Relaxed structures: Fe2Se3O9

One point defect at a time was put into Fe2Se3O9: Fe vacancy; H interstitial. The perfect cell has 28 atoms. Its lattice was held, and the atoms relaxed.

Fe2Se3O9 (P63/m), spin-polarized, not the ground state, relaxed in PBEsol (Quantum ESPRESSO):
{"group": "P6_3/m", "cell": {"a": 7.916, "c": 7.317}, "sites": [["Fe", "4f", "1/3", "2/3", 0.5457], ["O", "6h", 0.1175, 0.5242, 0.75], ["O", "12i", 0.183, 0.7662, 0.0688], ["Se", "6h", 0.0318, 0.7279, 0.25]]}

A neutral Fe vacancy in Fe2Se3O9 (P63/m), 28-atom cell, spin-polarized, not the ground state, relaxed in PBEsol (Quantum ESPRESSO):
{"group": "P3", "cell": {"a": 7.916, "c": 7.317}, "sites": [["Fe", "1a", 0, 0, 0.0629], ["Fe", "1a", 0, 0, 0.4585], ["Fe", "1c", "2/3", "1/3", 0.527], ["O", "3d", 0.0391, 0.5865, 0.0726], ["O", "3d", 0.094, 0.2265, 0.5876], ["O", "3d", 0.2024, 0.142, 0.2841], ["O", "3d", 0.221, 0.0265, 0.9389], ["O", "3d", 0.4506, 0.2469, 0.685], ["O", "3d", 0.5376, 0.1072, 0.3987], ["Se", "3d", 0.0589, 0.6523, 0.2852], ["Se", "3d", 0.3253, 0.0051, 0.747]]}

A neutral H interstitial in Fe2Se3O9 (P63/m), 28-atom cell, spin-polarized, not the ground state, relaxed in PBEsol (Quantum ESPRESSO):
29
Lattice="0 0 7.3175 7.9161 0 0 -3.9581 6.8555 0" pbc="T T T"
Fe 4.014 2.196 0.41
O -1.558 5.287 0.537
O 1.489 5.544 0.479
O 0.204 2.86 0.565
O 2.571 2.788 1.838
Se 1.774 6.56 1.818
O 4.308 0.689 1.86
Se 0.971 2.088 1.875
O 5.149 3.259 1.851
Se -2.596 4.99 1.852
O 1.507 5.472 3.138
O 0.256 2.856 3.223
O -1.58 5.261 3.196
Fe 4.027 2.201 3.26
H 2.801 4.516 3.458
O 3.561 4.144 4.049
Fe -0.024 4.562 4.061
O 2.614 1.275 4.174
O 5.573 1.616 4.209
Se 2.318 0.237 5.494
Se 6.627 1.838 5.529
O -1.13 3.575 5.534
O -0.234 6.06 5.496
O 1.449 4.042 5.584
Se 2.964 4.815 5.689
O 3.91 3.91 6.714
O 2.603 1.24 6.843
O 5.62 1.547 6.874
Fe -0.019 4.548 6.998
